Relaxed structures: SnSiO4

The amount of F in SnSiO4 was varied, by putting it in place of one O atom in cells of 30, 12 and 6 atoms. In each cell the atoms and the lattice relaxed.

F substituting for O in SnSiO4 (I-4), 5% F, spin-polarized, relaxed in PBEsol:
30
Lattice="0.0197 0.0197 7.4769 2.7364 8.3492 3.7606 -7.8826 2.6679 -3.7531" pbc="T T T"
O -6.619 6.038 -0.855
Sn -0.02 0.207 0.061
Sn -5.217 5.22 0.281
F -4.573 7.697 0.724
O -5.978 3.434 0.768
O -0.552 4.166 1.146
Si -5.287 2.478 1.892
Si 0.108 2.862 1.892
Si -5.162 8.599 1.942
O -1.131 2.061 2.605
O -4.119 3.365 2.633
O -1.036 7.567 2.694
O -3.905 8.996 2.864
Sn -2.618 2.697 3.681
Sn -2.478 8.129 3.861
O -7.112 4.505 4.526
O -3.342 1.165 4.634
O -3.268 6.527 4.606
O -1.905 4.175 4.719
O -1.801 9.502 5.044
O 2.006 7.243 5.076
Si -2.603 5.383 5.577
O -1.467 0.751 6.388
O 1.608 4.986 6.407
O -1.416 6.161 6.4
O -3.753 4.717 6.499
O -3.701 10.286 6.679
Sn 0.096 5.611 7.482
O 0.818 7.18 8.368
Si 0.117 8.346 9.274

F substituting for O in SnSiO4 (I-4), 12.5% F, spin-polarized, relaxed in PBEsol:
12
Lattice="-0.0749 5.2761 0.4655 -5.2547 0.0714 0.0881 -0.1494 0.6912 8.4375" pbc="T T T"
O -0.706 3.948 1.386
F -4.771 1.73 1.959
Si -5.331 3.097 2.634
O -4.06 3.824 3.339
O -1.185 2.502 3.595
Sn -2.747 3.087 4.576
O -3.549 1.499 5.345
O -2.166 4.464 5.796
Si -2.852 5.631 6.711
O -1.593 1.135 7.04
O -4.001 4.949 7.656
Sn -5.244 0.785 8.217
